Computed properties of Cs2Ga2BiAsO (Cm)

Cs2Ga2BiAsO was built from Cs2Ga2As2O (C2/m) by replacing 50% of the As by Bi in an ordered pattern.

How was it computed?
We optimised the atoms and lattice with plane-wave HSE06 in our DFT code, keeping the symmetry. For comparison we relaxed it with r2SCAN (our DFT code) and the machine-learned potential SevenNet-l3i5.

Computing times, on virtual CPUs of a shared AMD EPYC server
Method | k-points | One run
HSE06 (our DFT code) | 7×7×4 | 80 s on 6 CPUs
r2SCAN (our DFT code) | 7×7×4 | 2.3 min on 1 CPU
r2SCAN+rVV10 (our DFT code) | 7×7×4 | 82 s on 1 CPU
SCAN+rVV10 (VASP) | 7×7×4 | not given
revPBE0 (our DFT code) | 4×4×2 | 2.4 min on 1 CPU
SevenNet-l3i5 | n/a | under 1 s on 1 CPU
One run is the wall time to compute the 7-atom cell from scratch, at fixed geometry with those k-points, plus any analysis of its bands, orbitals and charges, which differs between methods. Semilocal runs correct the energies, forces and stresses of revPBE0 (our DFT code) for a coarse k-mesh, and a single run's time leaves them out.

Spin-orbit coupling is left out of the properties listed below, though the crystal holds Bi.

Where are the atoms?
The crystal is monoclinic (Cm). Its primitive cell in POSCAR format:
Cs2Ga2BiAsO
1.0
6.3187 -2.1683 -0.0302
6.3187 2.1683 -0.0302
-4.4451 0 7.7114
O Ga Bi As Cs
1 2 1 1 2
Direct
0.0098 0.0098 0.0355
0.1653 0.1653 0.0605
0.843 0.843 0.9634
0.2057 0.2057 0.7753
0.7883 0.7883 0.206
0.4336 0.4336 0.6516
0.5543 0.5543 0.3078

What does the calculation predict?
Band gap (eV): HSE06 gives 0.91, r2SCAN gives 0.68
Formation energy (eV/atom): HSE06 gives −0.780, r2SCAN gives −0.859, SevenNet-l3i5 gives −0.691
Volume per atom (Å³): HSE06 gives 30.10, r2SCAN gives 29.80, SevenNet-l3i5 gives 31.59
Bulk modulus (GPa): SevenNet-l3i5 gives 11

In HSE06 the gap is nearly direct. revPBE0 typically makes a semiconductor's gap 0.6 eV too wide. The hybrid revPBE0 in our DFT code disagrees on the band gap, giving 1.58 eV. PBEsol in our DFT code disagrees on the band gap, giving 0.37 eV.

What is known of its stability?
At 0 K, PBEsol in our DFT code finds no imaginary vibration at the zone centre. Its HSE06 energy of mixing from Cs2Ga2As2O and Cs2Ga2Bi2O in the C2/m structure is +27 meV/atom.